Relaxed structures: HfZrN2

In HfZrN2, every Zr atom was replaced by Ti, V or Mo. Each began in the structure of HfZrN2, and the atoms and the lattice relaxed within its symmetry.

HfVN2 (P-6m2), relaxed in LDA (Quantum ESPRESSO):
{"group": "P-6m2", "cell": {"a": 2.911, "c": 5.265}, "sites": [["Hf", "1c", "1/3", "2/3", 0], ["N", "2g", 0, 0, 0.2692], ["V", "1f", "2/3", "1/3", 0.5]]}

HfMoN2 (P-6m2), relaxed in LDA (Quantum ESPRESSO):
{"group": "P-6m2", "cell": {"a": 2.955, "c": 5.467}, "sites": [["Hf", "1c", "1/3", "2/3", 0], ["Mo", "1f", "2/3", "1/3", 0.5], ["N", "2g", 0, 0, 0.2627]]}

HfMoN2 (P-6m2), held on the lattice of HfZrN2, relaxed in LDA (Quantum ESPRESSO):
{"group": "P-6m2", "cell": {"a": 3.122, "c": 5.379}, "sites": [["Hf", "1c", "1/3", "2/3", 0], ["Mo", "1f", "2/3", "1/3", 0.5], ["N", "2g", 0, 0, 0.2586]]}
